Relaxed structures: IrCoNiSi6

Films of IrCoNiSi6 with (100) faces were cut to different thicknesses. Each has the bulk's composition, and bare surfaces. The in-plane lattice was held at the bulk's, and all atoms relaxed.

The (100) surface of IrCoNiSi6 (I4mm), 3.9 Å film, relaxed in PBE (Quantum ESPRESSO):
18
Lattice="16.7681 0 0 0 3.864 0 0 0 14.9319" pbc="T T F"
Si 9.312 0 5.995
Si 13.088 0 6.02
Ni 7.992 1.932 6.111
Co 14.339 1.932 6.123
Si 15.658 0 6.616
Si 6.687 0 6.656
Si 1.326 0 7.195
Si 4.263 0 7.237
Ir 11.176 0 7.458
Ir 2.792 1.932 7.474
Si 9.71 1.932 7.737
Si 12.647 1.932 7.695
Si 7.274 1.932 8.316
Si 15.071 1.932 8.276
Co 5.955 0 8.809
Ni 16.376 0 8.821
Si 0.928 1.932 8.937
Si 4.704 1.932 8.912

The (100) surface of IrCoNiSi6 (I4mm), 5.8 Å film, relaxed in PBE (Quantum ESPRESSO):
27
Lattice="16.7681 0 0 0 3.864 0 0 0 16.8639" pbc="T T F"
Si 1.256 0 6.435
Si 4.26 0 6.533
Si 15.465 0 6.547
Ir 2.78 1.932 6.468
Si 6.913 0 6.564
Si 9.479 0 6.581
Si 12.928 0 6.618
Ni 8.238 1.932 6.609
Co 14.114 1.932 6.6
Ni 0.084 0 8.432
Co 5.517 0 8.432
Ir 11.203 0 8.432
Si 1.399 1.932 8.432
Si 4.195 1.932 8.432
Si 6.831 1.932 8.432
Si 9.652 1.932 8.432
Si 12.768 1.932 8.432
Si 15.466 1.932 8.432
Si 12.928 0 10.245
Si 4.26 0 10.331
Si 6.913 0 10.3
Si 9.479 0 10.282
Si 15.465 0 10.317
Ni 8.238 1.932 10.255
Co 14.114 1.932 10.264
Si 1.256 0 10.429
Ir 2.78 1.932 10.396

The (100) surface of IrCoNiSi6 (I4mm), 7.7 Å film, relaxed in PBE (Quantum ESPRESSO):
36
Lattice="16.7681 0 0 0 3.864 0 0 0 18.7958" pbc="T T F"
Si 9.329 0 6.342
Si 13.078 0 6.404
Ni 8.053 1.932 6.45
Co 14.293 1.932 6.495
Si 1.302 0 6.649
Si 6.685 0 6.593
Si 15.648 0 6.624
Si 4.266 0 6.711
Ir 2.778 1.932 6.768
Ir 11.172 0 7.974
Si 9.668 1.932 8.12
Si 12.737 1.932 8.165
Si 6.82 1.932 8.418
Si 15.474 1.932 8.426
Ni 0.074 0 8.725
Co 5.536 0 8.684
Si 1.39 1.932 8.69
Si 4.225 1.932 8.692
Si 9.774 0 10.106
Si 12.609 0 10.103
Ni 8.458 1.932 10.071
Co 13.92 1.932 10.112
Si 7.09 0 10.37
Si 15.204 0 10.378
Si 4.353 0 10.631
Si 1.284 0 10.676
Ir 2.788 1.932 10.822
Ir 11.162 0 12.028
Si 9.686 1.932 12.147
Si 12.65 1.932 12.085
Si 7.264 1.932 12.171
Si 15.07 1.932 12.202
Co 5.909 0 12.301
Ni 16.437 0 12.346
Si 4.694 1.932 12.391
Si 0.945 1.932 12.454
